Computed properties of HfVMo2 (P2/m)

HfVMo2 was derived from ScVMo2 (P2/m; itself made from TiMo by substitution) by replacing Sc by Hf.

We optimised the atoms and lattice with plane-wave PBEsol in our DFT code, keeping the symmetry. For comparison we relaxed it with the machine-learned potential SevenNet-l3i5, r2SCAN (our DFT code) and PBE (VASP).

Computing times, on virtual CPUs of a shared Intel Xeon (Granite Rapids) server
Method | k-points | One run
PBEsol (our DFT code) | 13×8×7 | 2.3 min on 1 CPU
PBE (VASP) | 13×8×7 | not given
r2SCAN (our DFT code) | 13×8×7 | 88 s on 1 CPU
SevenNet-l3i5 | n/a | under 1 s on 1 CPU
One run is the wall time to compute the 4-atom cell from scratch, at fixed geometry with those k-points, plus any analysis of its bands, orbitals and charges, which differs between methods.

The density of states is a broadened average over interpolated bands, and can be 20% or more from the value at the Fermi level itself. The Fermi velocity is from interpolated bands, which at times puts it 10 to 20% too low.

data_HfVMo2
_symmetry_space_group_name_H-M 'P2/m'
_symmetry_Int_Tables_number 10
_cell_length_a 2.851
_cell_length_b 4.308
_cell_length_c 5.244
_cell_angle_alpha 90
_cell_angle_beta 99.61
_cell_angle_gamma 90
loop_
_atom_site_label
_atom_site_fract_x
_atom_site_fract_y
_atom_site_fract_z
Hf1 0 0.5 0.5
V1 0.5 0.5 0
Mo1 0.2617 0 0.2387

At 0 K, PBEsol finds no imaginary vibration at the zone centre, though SevenNet-l3i5 finds almost no stiffness against one strain. In PBEsol it is unstable against its elements.

Property | PBEsol | SevenNet-l3i5 | r2SCAN | PBE
Formation energy (eV/atom) | 0.045 | 0.037 | 0.057 | 0.044
Volume per atom (Å³) | 15.88 | 16.62 | 16.26 | 16.46
Bulk modulus (GPa) | 198 | n/a | 192 | n/a
Density of states at E_F (states/eV per atom) | 1.11 | n/a | 1.05 | 1.15
Shear modulus (GPa) | 57 | n/a | 57 | n/a
Debye temperature from elasticity (K) | 304 | n/a | 305 | n/a
Highest phonon at Γ (cm⁻¹) | 265 | 237 | 267 | n/a
Mean Fermi velocity (10⁵ m/s) | 3.9 | n/a | 4.0 | 3.8

It has no band gap in PBEsol, and the states at the Fermi level are mainly V d and Mo d.